Monoclinic Al3GaPAs2Sb from first principles

Al3GaPAs2Sb was built from In4PAs2Sb (Cm; itself made from InAs by substitution) by replacing In by Ga, then replacing 75% of the Ga by Al in an ordered pattern.

How was it computed?
The geometry is from PBEsol (420 eV cutoff) under symmetry constraints. Single-point runs followed with the hybrid HSEsol. Values from the machine-learned potential MACE-MPA-0 follow a separate relaxation.

Computing times, on virtual CPUs of a shared Intel Xeon (Granite Rapids) server
Method | k-points | One run
PBEsol | 6×6×4 | 2.8 min on 1 CPU
HSEsol | 4×4×2 | 2.9 min on 4 CPUs
MACE-MPA-0 | n/a | under 1 s on 1 CPU
One run is the wall time to compute the 8-atom cell from scratch, at fixed geometry with those k-points, plus any analysis of its bands, orbitals and charges, which differs between methods.

The formation energy's elemental references include orthorhombic P.

What does the calculation predict?
Band gap (eV): PBEsol gives 0.77, HSEsol gives 1.40
Formation energy (eV/atom): PBEsol gives −0.330, MACE-MPA-0 gives −0.379
Volume per atom (Å³): PBEsol gives 23.58, MACE-MPA-0 gives 24.04
Bulk modulus (GPa): PBEsol gives 69, MACE-MPA-0 gives 71
Harmonic-mean hole mass (m_e): PBEsol gives 0.19
Shear modulus (GPa): PBEsol gives 38, MACE-MPA-0 gives 32

In PBEsol the gap is indirect; the valence edge is mainly Sb p and As p.

What is known of its stability?
At 0 K, PBEsol finds no imaginary vibration at the zone centre.

Where are the atoms?
The crystal is monoclinic (Cm). Its primitive cell in POSCAR format:
Al3GaPAs2Sb
1.0
6.7253 -2.0277 0.0027
6.7253 2.0277 0.0027
-1.22 0 6.9169
P As Al Ga Sb
1 2 3 1 1
Direct
0.9979 0.9979 0.9937
0.5034 0.5034 0.5051
0.2507 0.2507 0.7541
0.0638 0.0638 0.6947
0.5489 0.5489 0.1746
0.3183 0.3183 0.4559
0.8191 0.8191 0.9259
0.7477 0.7477 0.246

Ga has 2 As at 2.46, 1 P at 2.37 and 1 Sb at 2.59 Å.